Crystal record: VGaSe2 (R-3m)

VGaSe2 was modelled from VGaO2 (R-3m) by replacing O by Se.

How was it computed?
The geometry is from r2SCAN (VASP, 520 eV cutoff) under symmetry constraints. Single-point runs followed with the hybrid HSE06 (VASP) and RPA@r2SCAN (VASP). Values from PBEsol (VASP) follow a separate relaxation.

Computing times, on virtual CPUs of a shared Intel Xeon server
Method | k-points | One run
r2SCAN (VASP) | 13×13×13 | not given
PBEsol (VASP) | 13×13×13 | not given
revTPSS (VASP) | 13×13×13 | not given
mBEEF (VASP) | 13×13×13 | not given
HSE06 (VASP) | 10×10×10 | not given
RPA@r2SCAN (VASP) | n/a | not given
PBEsol+DMFT (w2dynamics) | 12×12×12 | 6 min on 8 CPUs
One run is the wall time to compute the 4-atom cell from scratch, at fixed geometry with those k-points, plus any analysis of its bands, orbitals and charges, which differs between methods. HSE06 (VASP) takes its exact exchange from every second k-point along each axis. The RPA's time for a cell covers about twenty starts of its program, on the primitive cell and several k-meshes, which count as one run. DMFT's k-points and times are for primitive cells, which can have fewer atoms, and one run covers its bands and all the iterations of its loop.

The RPA's numerical error is about 5 meV per atom in a crystal with a clear gap and 15 in one without, or at times three times that, so it doesn't resolve smaller differences. The Fermi velocity is from interpolated bands, which at times puts it 10 to 20% too low. HSE06 tends to make a metal's bands too wide and its moments too large, so a GGA is often nearer to measurement. The density of states is a broadened average over interpolated bands, and can be 20% or more from the value at the Fermi level itself.

Where are the atoms?
The crystal is trigonal, R-3m (No. 166, hexagonal axes), with a = 3.294 Å, c = 26.798 Å. Its sites are Se 6c (0, 0, 0.1083); V 3b (0, 0, 1/2); Ga 3a (0, 0, 0).

What is known of its stability?
At 0 K, the machine-learned potential PET-OMAD-S finds almost no stiffness against one strain.

What does the calculation predict?
Formation energy (eV/atom): r2SCAN gives −0.483, PBEsol gives −0.473, RPA@r2SCAN gives −0.495
Volume per atom (Å³): r2SCAN gives 20.98, PBEsol gives 19.89
Density of states at E_F (states/eV per atom): r2SCAN gives 0.56, HSE06 gives 0.32, PBEsol gives 0.54
Mean Fermi velocity (10⁵ m/s): r2SCAN gives 4.3, HSE06 gives 7.3, PBEsol gives 4.4

It has no band gap in r2SCAN. It has none in HSE06 either. Dynamical mean-field theory (PBEsol+DMFT in w2dynamics; U = 5.8 eV and J = 0.64 eV on V d; a static U of 3 eV on Se p) describes the paramagnet at 600 K. Such results depend on U and J, and some true Mott insulators stay metals. The paramagnet is a Fermi liquid. It has a mass enhancement of 1.5 and no large unscreened d moment.